Relaxed structures: In4GaAs2Sb3

In In4GaAs2Sb3, a fraction x of the In atoms was replaced by Al. Every composition used one cell of 20 atoms with 8 of these sites, and the atoms and the lattice relaxed.

Al3In5Ga2As4Sb6 (Pm), relaxed in PBEsol (VASP):
{"group": "Pm", "cell": {"a": 7.541, "b": 4.358, "c": 17.946, "beta": 97.97}, "sites": [["Al", "1a", 0.1986, 0, 0.5995], ["Al", "1a", 0.7975, 0, 0.3893], ["Al", "1b", 0.5038, 0.5, 0.0087], ["As", "1a", 0.364, 0, 0.0482], ["As", "1a", 0.7506, 0, 0.2513], ["As", "1b", 0.2459, 0.5, 0.2419], ["As", "1b", 0.8361, 0.5, 0.0514], ["Ga", "1a", 0.5981, 0, 0.8052], ["Ga", "1b", 0.1061, 0.5, 0.8034], ["In", "1a", 0.0027, 0, 0.0075], ["In", "1a", 0.4031, 0, 0.1974], ["In", "1b", 0.2948, 0.5, 0.3892], ["In", "1b", 0.7029, 0.5, 0.5989], ["In", "1b", 0.8951, 0.5, 0.1998], ["Sb", "1a", 0.1368, 0, 0.4498], ["Sb", "1a", 0.5393, 0, 0.6563], ["Sb", "1a", 0.9496, 0, 0.8488], ["Sb", "1b", 0.0644, 0.5, 0.6545], ["Sb", "1b", 0.4529, 0.5, 0.8574], ["Sb", "1b", 0.6576, 0.5, 0.4415]]}

Al2In2GaAs2Sb3 (Pm), relaxed in PBEsol (VASP):
{"group": "Pm", "cell": {"a": 7.491, "b": 4.327, "c": 17.831, "beta": 97.95}, "sites": [["Al", "1b", 0.2938, 0.5, 0.3836], ["Al", "1b", 0.5066, 0.5, 0.0107], ["Al", "1b", 0.6976, 0.5, 0.5996], ["Al", "1b", 0.898, 0.5, 0.1998], ["As", "1a", 0.3629, 0, 0.0486], ["As", "1a", 0.7589, 0, 0.2397], ["As", "1b", 0.2345, 0.5, 0.244], ["As", "1b", 0.8397, 0.5, 0.0599], ["Ga", "1a", 0.6017, 0, 0.8054], ["Ga", "1b", 0.1043, 0.5, 0.8053], ["In", "1a", 0.0015, 0, 0.012], ["In", "1a", 0.2035, 0, 0.5963], ["In", "1a", 0.4006, 0, 0.1978], ["In", "1a", 0.7951, 0, 0.388], ["Sb", "1a", 0.1589, 0, 0.4389], ["Sb", "1a", 0.5628, 0, 0.6559], ["Sb", "1a", 0.9508, 0, 0.8533], ["Sb", "1b", 0.0413, 0.5, 0.6554], ["Sb", "1b", 0.4544, 0.5, 0.8576], ["Sb", "1b", 0.633, 0.5, 0.4482]]}

Al7InGa2As4Sb6 (Pm), relaxed in PBEsol (VASP):
{"group": "Pm", "cell": {"a": 7.343, "b": 4.261, "c": 17.46, "beta": 97.94}, "sites": [["Al", "1a", 0.0055, 0, 0.0099], ["Al", "1a", 0.1995, 0, 0.5949], ["Al", "1a", 0.3999, 0, 0.1992], ["Al", "1a", 0.7928, 0, 0.3899], ["Al", "1b", 0.2987, 0.5, 0.3866], ["Al", "1b", 0.5018, 0.5, 0.0124], ["Al", "1b", 0.6986, 0.5, 0.5993], ["As", "1a", 0.3518, 0, 0.0558], ["As", "1a", 0.7347, 0, 0.2482], ["As", "1b", 0.2635, 0.5, 0.2443], ["As", "1b", 0.8497, 0.5, 0.0476], ["Ga", "1a", 0.6006, 0, 0.8058], ["Ga", "1b", 0.1012, 0.5, 0.8022], ["In", "1b", 0.9006, 0.5, 0.2002], ["Sb", "1a", 0.1476, 0, 0.4405], ["Sb", "1a", 0.5496, 0, 0.6533], ["Sb", "1a", 0.9538, 0, 0.8558], ["Sb", "1b", 0.0521, 0.5, 0.6499], ["Sb", "1b", 0.4504, 0.5, 0.8583], ["Sb", "1b", 0.6477, 0.5, 0.4459]]}

Al4GaAs2Sb3 (Cm), relaxed in r2SCAN (VASP):
{"group": "Cm", "cell": {"a": 7.307, "b": 4.234, "c": 17.399, "beta": 97.96}, "sites": [["Al", "2a", 0.1003, 0.5, 0.8005], ["Al", "2a", 0.2052, 0, 0.615], ["Al", "2a", 0.3014, 0.5, 0.404], ["Al", "2a", 0.4954, 0.5, 0.9859], ["As", "2a", 0.1478, 0.5, 0.9435], ["As", "2a", 0.2527, 0, 0.758], ["Ga", "2a", 0.3983, 0, 0.1952], ["Sb", "2a", 0.0468, 0, 0.1407], ["Sb", "2a", 0.3528, 0.5, 0.5587], ["Sb", "2a", 0.4493, 0, 0.3485]]}

Al4GaAs2Sb3 (Cm), relaxed in PBEsol (VASP):
{"group": "Cm", "cell": {"a": 7.294, "b": 4.231, "c": 17.362, "beta": 97.93}, "sites": [["Al", "2a", 0.0044, 0, 0.014], ["Al", "2a", 0.1987, 0, 0.5961], ["Al", "2a", 0.295, 0.5, 0.385], ["Al", "2a", 0.3999, 0, 0.1996], ["As", "2a", 0.2475, 0.5, 0.2417], ["As", "2a", 0.352, 0, 0.0562], ["Ga", "2a", 0.1013, 0.5, 0.8049], ["Sb", "2a", 0.051, 0.5, 0.6519], ["Sb", "2a", 0.1475, 0, 0.4415], ["Sb", "2a", 0.4529, 0.5, 0.8591]]}
